Crystal record: RbSc2F7 (Cmmm)

The starting structure is a calculated one, made by putting other elements into a structure from the Materials Project or the Crystallography Open Database and relaxing it with the learned potential PET-OMat.

The geometry is from r2SCAN (VASP, 520 eV cutoff) under symmetry constraints. Single-point runs followed with the hybrid HSE06 (VASP). Values from PBEsol (VASP) follow a separate relaxation.

Computing times, on virtual CPUs of a shared AMD EPYC server
Method | k-points | One run
r2SCAN (VASP) | 5×5×7 | 4.5 min on 4 CPUs
PBEsol (VASP) | 5×5×7 | 4.7 min on 1 CPU
rSCAN (VASP) | 5×5×7 | 8.5 min on 2 CPUs
DD-r2SCANH (VASP) | 3×3×4 | 9.4 min on 16 CPUs
HSE06 (VASP) | 3×3×4 | 11 min on 16 CPUs
HSE06+BSE (VASP) | 4×4×5 | 11 min on 16 CPUs
One run is the wall time to compute the 10-atom cell from scratch, at fixed geometry with those k-points, plus any analysis of its bands, orbitals and charges, which differs between methods. One run of DD-r2SCANH (VASP) leaves out the run for its permittivity. Semilocal runs correct the energies, forces and stresses of HSE06 (VASP) for a coarse k-mesh, and a single run's time leaves them out. The time of a method with +BSE in its name includes its semilocal bands and screening, but not the run whose gap it borrows.

The HSE06 k-mesh is coarse, which can put its gap about 0.05 eV off.

data_RbSc2F7
_symmetry_space_group_name_H-M 'Cmmm'
_symmetry_Int_Tables_number 65
_cell_length_a 6.54
_cell_length_b 10.781
_cell_length_c 4.081
_cell_angle_alpha 90
_cell_angle_beta 90
_cell_angle_gamma 90
loop_
_atom_site_label
_atom_site_fract_x
_atom_site_fract_y
_atom_site_fract_z
F1 0 0.5 0.5
F2 0 0.3001 0
F3 0.1896 0.1469 0.5
Sc1 0 0.308 0.5
Rb1 0 0 0

Sc has 7 F at 2.04 to 2.13 Å.

At 0 K, PBEsol finds no imaginary vibration at the zone centre.

Property | Method and value
Band gap (eV) | r2SCAN gives 6.47, HSE06 gives 8.26, PBEsol gives 5.80
Formation energy (eV/atom) | r2SCAN gives −4.078, PBEsol gives −3.783
Volume per atom (Å³) | r2SCAN gives 14.39, PBEsol gives 14.23
Mean static permittivity | PBEsol gives 9.1
Bulk modulus (GPa) | r2SCAN gives 84, PBEsol gives 82
Harmonic-mean electron mass (m_e) | r2SCAN gives 2.511, HSE06 gives 2.306, PBEsol gives 2.379

In r2SCAN the gap is nearly direct; the valence edge is mainly F p; the conduction edge is mainly Sc d. The hybrid DD-r2SCANH in the program VASP disagrees on the band gap, giving 11.50 eV. Excitons were added by the Bethe-Salpeter equation (HSE06+BSE, in VASP), on PBEsol bands moved rigidly to the gap of HSE06. In tests, such excitons' binding energies lay up to 35% above those of published calculations. The ions are held still. In a polar crystal their screening weakens the real binding, at times severalfold if it is well under 1 eV. The equation's k-mesh and limited bands can put its refractive index 5% off, or 10% near the absorption edge. HSE06's gap is often 1 to 3 eV too narrow in a wide-gap crystal, and about 1 eV in a thin film, which puts the excitons too low by as much, and an index up to 15% too high. In HSE06+BSE, the lowest direct exciton's binding energy is 2.18 eV, the lowest bright exciton's energy is 6.41 eV and the mean refractive index at 589 nm is 1.59. The binding energy counts from the smallest direct gap, and that exciton is dark or weak.